Crystal record: Pb3Zr2O7 (I4/mmm)

This crystal was built from Sr3Ru2O7 (I4/mmm) by replacing Ru by Zr, then replacing Sr by Pb.

How was it computed?
The geometry is from PBE (Quantum ESPRESSO, 40 Ry cutoff) under symmetry constraints. Single-point runs followed with SCAN (VASP). Values from the machine-learned potential SevenNet-l3i5 follow a separate relaxation.

Computing times, on virtual CPUs of a shared server
Method | k-points | One run
PBE (Quantum ESPRESSO) | 6×6×6 | 2.2 min on 4 CPUs
SCAN (VASP) | 6×6×6 | not given
SevenNet-l3i5 | n/a | 1 s on 1 CPU
One run is the wall time to compute the 12-atom cell from scratch, at fixed geometry with those k-points, plus any analysis of its bands, orbitals and charges, which differs between methods.

A machine-learned potential finds that this structure, once disturbed, distorts and gains at least 52 meV per atom. Spin-orbit coupling is left out of the properties listed below, though the crystal holds Pb.

What does the calculation predict?
Property | PBE | SevenNet-l3i5 | SCAN
Band gap (eV) | 2.12 | n/a | 2.35
Formation energy (eV/atom) | −2.180 | −2.131 | n/a
Volume per atom (Å³) | 15.46 | 15.68 | n/a
Harmonic-mean electron mass (m_e) | 0.421 | n/a | 0.429
Harmonic-mean hole mass (m_e) | 0.57 | n/a | 0.58

In PBE the gap is direct; the valence edge is mainly O p; the conduction edge is mainly Pb p.

What is known of its stability?
At 0 K, SevenNet-l3i5 finds it unstable, with imaginary vibration at the zone centre (down to 116i cm⁻¹).

Where are the atoms?
data_Pb3Zr2O7
_symmetry_space_group_name_H-M 'I4/mmm'
_symmetry_Int_Tables_number 139
_cell_length_a 4.184
_cell_length_b 4.184
_cell_length_c 21.201
_cell_angle_alpha 90
_cell_angle_beta 90
_cell_angle_gamma 90
loop_
_atom_site_label
_atom_site_fract_x
_atom_site_fract_y
_atom_site_fract_z
O1 0 0.5 0.0971
O2 0 0 0.1993
O3 0 0 0
Pb1 0 0 0.5
Pb2 0 0 0.3104
Zr1 0 0 0.0988

Zr has 6 O at 2.09 to 2.13 Å.